Relaxed structures: Ba3Sr3As2PBr3

Biaxial strain was applied to Ba3Sr3As2PBr3 in the (010) plane. Positive strain is tensile. Indices refer to the conventional cell of the ordered crystal (Cm). On the hexagonal axes of the simpler crystal in which As and P aren't told apart, (010) is of the type {11-20}. The atoms and the rest of the lattice relaxed, so that the only stress is the imposed one.

Ba3Sr3As2PBr3 (Cm), +1.2% biaxial strain in the (010) plane, relaxed in r2SCAN:
{"group": "Cm", "cell": {"a": 8.126, "b": 13.806, "c": 8.205, "beta": 109.28}, "sites": [["As", "4b", 0.2588, 0.3333, 0.7783], ["Ba", "2a", 0.0059, 0, 0.0028], ["Ba", "4b", 0.4999, 0.1646, 0.0034], ["Br", "2a", 0.2714, 0.5, 0.3045], ["Br", "4b", 0.2688, 0.1662, 0.3048], ["P", "2a", 0.2592, 0, 0.7789], ["Sr", "2a", 0.0194, 0.5, 0.5796], ["Sr", "4b", 0.0274, 0.1641, 0.5791]]}

Ba3Sr3As2PBr3 (Cm), +1.2% biaxial strain in the (010) plane, relaxed in PBEsol:
{"group": "Cm", "cell": {"a": 8.012, "b": 13.605, "c": 8.076, "beta": 109.31}, "sites": [["As", "4b", 0.2409, 0.1667, 0.221], ["Ba", "2a", 0.4929, 0.5, 0.9954], ["Ba", "4b", 0.4995, 0.1644, 0.9949], ["Br", "2a", 0.229, 0, 0.6953], ["Br", "4b", 0.2312, 0.3335, 0.695], ["P", "2a", 0.2406, 0.5, 0.2206], ["Sr", "2a", 0.4817, 0, 0.4231], ["Sr", "4b", 0.4735, 0.336, 0.4236]]}

Ba3Sr3As2PBr3 (Cm), +2.4% biaxial strain in the (010) plane, relaxed in r2SCAN:
{"group": "Cm", "cell": {"a": 8.222, "b": 13.709, "c": 8.302, "beta": 109.28}, "sites": [["As", "4b", 0.2418, 0.1667, 0.2215], ["Ba", "2a", 0.494, 0.5, 0.9986], ["Ba", "4b", 0, 0.3354, 0.9981], ["Br", "2a", 0.2263, 0, 0.6963], ["Br", "4b", 0.2296, 0.3339, 0.6956], ["P", "2a", 0.2414, 0.5, 0.2208], ["Sr", "2a", 0.4822, 0, 0.4186], ["Sr", "4b", 0.4738, 0.336, 0.4192]]}

Ba3Sr3As2PBr3 (Cm), +2.4% biaxial strain in the (010) plane, relaxed in PBEsol:
{"group": "Cm", "cell": {"a": 8.107, "b": 13.504, "c": 8.172, "beta": 109.31}, "sites": [["As", "4b", 0.2586, 0.3333, 0.7792], ["Ba", "2a", 0.0074, 0, 0.0031], ["Ba", "4b", 0.0008, 0.3356, 0.0036], ["Br", "2a", 0.2731, 0.5, 0.304], ["Br", "4b", 0.2701, 0.1664, 0.3048], ["P", "2a", 0.2589, 0, 0.7798], ["Sr", "2a", 0.0167, 0.5, 0.5787], ["Sr", "4b", 0.0253, 0.164, 0.578]]}

Ba3Sr3As2PBr3 (Cm), +3.6% biaxial strain in the (010) plane, relaxed in r2SCAN:
{"group": "Cm", "cell": {"a": 8.319, "b": 13.618, "c": 8.4, "beta": 109.28}, "sites": [["As", "4b", 0.2427, 0.1667, 0.2213], ["Ba", "2a", 0.4943, 0.5, 0.9998], ["Ba", "4b", 0.0003, 0.3353, 0.9995], ["Br", "2a", 0.2227, 0, 0.6976], ["Br", "4b", 0.2272, 0.3341, 0.6962], ["P", "2a", 0.2422, 0.5, 0.2203], ["Sr", "2a", 0.4842, 0, 0.4165], ["Sr", "4b", 0.4753, 0.336, 0.4174]]}

Ba3Sr3As2PBr3 (Cm), +3.6% biaxial strain in the (010) plane, relaxed in PBEsol:
{"group": "Cm", "cell": {"a": 8.202, "b": 13.407, "c": 8.268, "beta": 109.31}, "sites": [["As", "4b", 0.2423, 0.1667, 0.2206], ["Ba", "2a", 0.4927, 0.5, 0.9981], ["Ba", "4b", 0.4993, 0.1645, 0.9979], ["Br", "2a", 0.2232, 0, 0.6974], ["Br", "4b", 0.2275, 0.3338, 0.6958], ["P", "2a", 0.242, 0.5, 0.2197], ["Sr", "2a", 0.4856, 0, 0.4192], ["Sr", "4b", 0.4763, 0.3361, 0.4201]]}

Ba3Sr3As2PBr3 (Cm), +3.6% biaxial strain in the (010) plane, other dimensions held, relaxed in r2SCAN:
{"group": "Cm", "cell": {"a": 8.319, "b": 13.907, "c": 8.4, "beta": 109.28}, "sites": [["As", "4b", 0.242, 0.1668, 0.2214], ["Ba", "2a", 0.4955, 0.5, 0.0006], ["Ba", "4b", 0.0013, 0.3353, 0.0004], ["Br", "2a", 0.2246, 0, 0.6978], ["Br", "4b", 0.2294, 0.3347, 0.6968], ["P", "2a", 0.2414, 0.5, 0.22], ["Sr", "2a", 0.4818, 0, 0.4154], ["Sr", "4b", 0.4728, 0.3362, 0.4161]]}

Ba3Sr3As2PBr3 (Cm), +3.6% biaxial strain in the (010) plane, other dimensions held, relaxed in PBEsol:
{"group": "Cm", "cell": {"a": 8.202, "b": 13.712, "c": 8.268, "beta": 109.31}, "sites": [["As", "4b", 0.2417, 0.1668, 0.2206], ["Ba", "2a", 0.4943, 0.5, 0.9991], ["Ba", "4b", 0.0007, 0.3355, 0.9989], ["Br", "2a", 0.2251, 0, 0.6974], ["Br", "4b", 0.2296, 0.3345, 0.6963], ["P", "2a", 0.2411, 0.5, 0.2194], ["Sr", "2a", 0.483, 0, 0.4181], ["Sr", "4b", 0.4736, 0.3363, 0.4188]]}
